Relaxed structures: Ga3Al4As7

In Ga3Al4As7, one Ga atom in 6 (site 1 of 2) was replaced by In, Sn or Hg. All runs used one cell of 28 atoms, in which the atoms and the lattice relaxed.

In substituting for Ga (site 1 of 2) in Ga3Al4As7 (I-4m2), 1 in 6, relaxed in r2SCAN:
28
Lattice="4.0352 4.0364 0 4.0352 -4.0364 0 -2.0176 -2.0182 -19.9437" pbc="T T T"
Ga 2.018 -2.018 -19.928
Ga 2.018 2.018 -19.932
As -0.002 -2.016 -18.516
As 4.037 -2.02 -18.516
Al 0 0 -17.109
Al 4.035 0 -17.112
As 2.017 -4.029 -15.698
As 2.018 -0.008 -15.698
Al 2.018 -2.018 -14.27
Al 2.018 2.018 -14.302
As -0.018 -2.018 -12.879
As 4.053 -2.018 -12.879
Ga 0 0 -11.464
Ga 4.035 0 -11.464
As 2.018 -3.948 -10.063
As 2.018 -0.088 -10.063
Ga 2.018 -2.018 -8.555
In 2.018 2.018 -8.542
As 3.938 -2.018 -7.028
As 4.132 2.018 -7.028
Al 0 0 -5.632
Al 4.035 0 -5.632
As 2.017 0.02 -4.218
As 6.053 -0.02 -4.218
Al 2.018 -2.018 -2.822
Al 2.018 2.018 -2.79
As 4.028 -2.017 -1.4
As 4.043 2.017 -1.4

In substituting for Ga (site 1 of 2) in Ga3Al4As7 (I-4m2), 1 in 6, relaxed in PBEsol:
28
Lattice="4.0314 4.0325 0 4.0313 -4.0325 0 -2.0157 -2.0163 -19.9163" pbc="T T T"
Ga 2.016 -2.016 -19.9
Ga 2.016 2.016 -19.905
As -0.003 -2.014 -18.493
As 4.034 -2.019 -18.493
Al 0 0 -17.084
Al 4.031 0 -17.089
As 2.014 -4.023 -15.675
As 2.017 -0.009 -15.675
Al 2.016 2.016 -14.282
Al 2.016 -2.016 -14.246
As -0.019 -2.016 -12.856
As 4.051 -2.017 -12.856
Ga 0 0 -11.445
Ga 4.031 0 -11.446
As 2.016 -3.947 -10.048
As 2.016 -0.086 -10.048
Ga 2.016 -2.016 -8.547
In 2.016 2.016 -8.529
As 3.933 -2.016 -7.024
As 4.13 2.016 -7.024
Al 0 0 -5.627
Al 4.031 0 -5.627
As 2.015 0.021 -4.214
As 6.047 -0.021 -4.214
Al 2.016 -2.016 -2.822
Al 2.016 2.016 -2.783
As 4.022 -2.015 -1.395
As 4.041 2.015 -1.395

Sn substituting for Ga (site 1 of 2) in Ga3Al4As7 (I-4m2), 1 in 6, relaxed in r2SCAN:
28
Lattice="4.0517 4.057 0 4.0507 -4.0561 0 -2.0259 -2.0285 -19.9214" pbc="T T T"
Ga 2.025 -2.028 -19.9
Ga 2.026 2.029 -19.906
As -0.004 -2.025 -18.493
As 4.054 -2.031 -18.493
Al 0 0 -17.095
Al 4.051 0 -17.1
As 2.024 -4.045 -15.688
As 2.027 -0.011 -15.688
Al 2.025 -2.028 -14.27
Al 2.026 2.029 -14.315
As -0.025 -2.028 -12.883
As 4.075 -2.028 -12.883
Ga 0 0 -11.483
Ga 4.051 0 -11.484
As 2.025 -3.923 -10.072
As 2.026 -0.133 -10.072
Ga 2.025 -2.028 -8.536
Sn 2.026 2.029 -8.543
As 3.924 -2.028 -6.993
As 4.179 2.029 -6.993
Al 0 0 -5.592
Al 4.051 0 -5.591
As 2.025 0.023 -4.198
As 6.077 -0.022 -4.198
Al 2.025 -2.028 -2.805
Al 2.026 2.029 -2.764
As 4.041 -2.026 -1.391
As 4.061 2.027 -1.391

Sn substituting for Ga (site 1 of 2) in Ga3Al4As7 (I-4m2), 1 in 6, relaxed in PBEsol:
28
Lattice="4.046 4.0441 0 4.0457 -4.0437 0 -2.023 -2.022 -19.9043" pbc="T T T"
Ga 2.023 -2.022 -19.882
Ga 2.023 2.022 -19.888
As -0.004 -2.018 -18.482
As 4.049 -2.026 -18.482
Al 0 0 -17.077
Al 4.046 0 -17.086
As 2.02 -4.034 -15.672
As 2.025 -0.01 -15.672
Al 2.023 -2.022 -14.257
Al 2.023 2.022 -14.295
As -0.019 -2.02 -12.864
As 4.065 -2.024 -12.864
Ga 0 0 -11.47
Ga 4.046 0 -11.473
As 2.023 -3.929 -10.062
As 2.023 -0.115 -10.062
Ga 2.023 -2.022 -8.539
Sn 2.023 2.022 -8.522
As 3.919 -2.021 -6.999
As 4.173 2.021 -6.999
Al 0 0 -5.59
Al 4.046 0 -5.588
As 2.022 0.021 -4.2
As 6.07 -0.021 -4.2
Al 2.023 -2.022 -2.802
Al 2.023 2.022 -2.761
As 4.036 -2.02 -1.389
As 4.056 2.021 -1.389

Hg substituting for Ga (site 1 of 2) in Ga3Al4As7 (I-4m2), 1 in 6, relaxed in r2SCAN:
28
Lattice="4.0086 4.0113 0 4.0087 -4.0114 0 -2.0043 -2.0056 -20.1704" pbc="T T T"
Ga 2.004 2.006 -20.154
Ga 2.004 -2.006 -20.149
As -0.003 -2.003 -18.728
As 4.012 -2.009 -18.728
Al 0 0 -17.311
Al 4.009 0 -17.317
As 2.003 -4.001 -15.891
As 2.006 -0.011 -15.891
Al 2.004 2.006 -14.491
Al 2.004 -2.006 -14.447
As -0.024 -2.005 -13.05
As 4.033 -2.006 -13.05
Ga 0 0 -11.614
Ga 4.009 0 -11.614
As 2.004 -3.929 -10.202
As 2.004 -0.083 -10.202
Ga 2.004 -2.006 -8.655
Hg 2.004 2.006 -8.629
As 3.903 -2.006 -7.081
As 4.114 2.005 -7.081
Al 0 0 -5.676
Al 4.009 0 -5.675
As 2.004 0.028 -4.239
As 6.013 -0.028 -4.239
Al 2.004 -2.006 -2.844
Al 2.004 2.006 -2.795
As 3.997 -2.004 -1.4
As 4.02 2.004 -1.4

Hg substituting for Ga (site 1 of 2) in Ga3Al4As7 (I-4m2), 1 in 6, relaxed in PBEsol:
28
Lattice="4.0021 4.0045 0 4.0022 -4.0045 0 -2.0011 -2.0022 -20.1567" pbc="T T T"
Ga 2.001 -2.002 -20.135
Ga 2.001 2.002 -20.142
As -0.004 -1.999 -18.719
As 4.006 -2.006 -18.719
Al 0 0 -17.298
Al 4.002 0 -17.305
As 1.999 -3.992 -15.878
As 2.003 -0.013 -15.878
Al 2.001 2.002 -14.48
Al 2.001 -2.002 -14.43
As -0.025 -2.002 -13.032
As 4.027 -2.003 -13.032
Ga 0 0 -11.599
Ga 4.002 0 -11.6
As 2.001 -3.932 -10.187
As 2.001 -0.072 -10.187
Ga 2.001 -2.002 -8.653
Hg 2.001 2.002 -8.62
As 3.903 -2.002 -7.089
As 4.102 2.002 -7.089
Al 0 0 -5.679
Al 4.002 0 -5.678
As 2.001 0.03 -4.241
As 6.004 -0.03 -4.241
Al 2.001 -2.002 -2.849
Al 2.001 2.002 -2.792
As 3.988 -2.001 -1.399
As 4.016 2.001 -1.399
